BaCa3La2N4 (Pm)

This crystal was derived from Ca2LaN2 (R-3m) by replacing 25% of the Ca by Ba in an ordered pattern.

How was it computed?
Structure relaxed by r2SCAN+D3(BJ) in the program VASP. Relaxed separately: rev-vdW-DF2 (VASP) and vdW-DF2 (VASP).

Computing times, on virtual CPUs of a shared Intel Xeon server
Method | k-points | One run
r2SCAN+D3(BJ) (VASP) | 9×5×3 | 2.6 min on 8 CPUs
rev-vdW-DF2 (VASP) | 9×5×3 | 3 min on 6 CPUs
vdW-DF2 (VASP) | 9×5×3 | 3.3 min on 8 CPUs
One run is the wall time to compute the 10-atom cell from scratch, at fixed geometry with those k-points, plus any analysis of its bands, orbitals and charges, which differs between methods.

vdW-DF2 is the second nonlocal van der Waals functional, made for molecules. The density of states is a broadened average over interpolated bands, and can be 20% or more from the value at the Fermi level itself.

What does the calculation predict?
Method | Formation energy (eV/atom) | Volume per atom (Å³) | Density of states within 0.4 eV of E_F (states/eV per atom)
r2SCAN+D3(BJ) | −1.156 | 23.23 | 0.22
rev-vdW-DF2 | −1.068 | 23.10 | 0.27
vdW-DF2 | −1.084 | 24.66 | 0.25

It has no band gap in r2SCAN+D3(BJ), and the states at the Fermi level are mainly N p, La d and Ca d.

What is known of its stability?
Its r2SCAN+D3(BJ) energy of mixing from Ca2LaN2 and Ba2LaN2 in the R-3m structure is +12 meV/atom.

Where are the atoms?
data_BaCa3La2N4
_symmetry_space_group_name_H-M 'Pm'
_symmetry_Int_Tables_number 6
_cell_length_a 6.427
_cell_length_b 3.703
_cell_length_c 9.999
_cell_angle_alpha 90
_cell_angle_beta 102.52
_cell_angle_gamma 90
loop_
_atom_site_label
_atom_site_fract_x
_atom_site_fract_y
_atom_site_fract_z
N1 0.8846 0.5 0.1602
N2 0.3892 0 0.1581
N3 0.1066 0.5 0.8478
N4 0.6217 0 0.8453
Ba1 0.2255 0 0.6873
Ca1 0.7393 0.5 0.7208
Ca2 0.762 0 0.2888
Ca3 0.2652 0.5 0.2838
La1 0.0022 0 0.0037
La2 0.5038 0.5 0.0042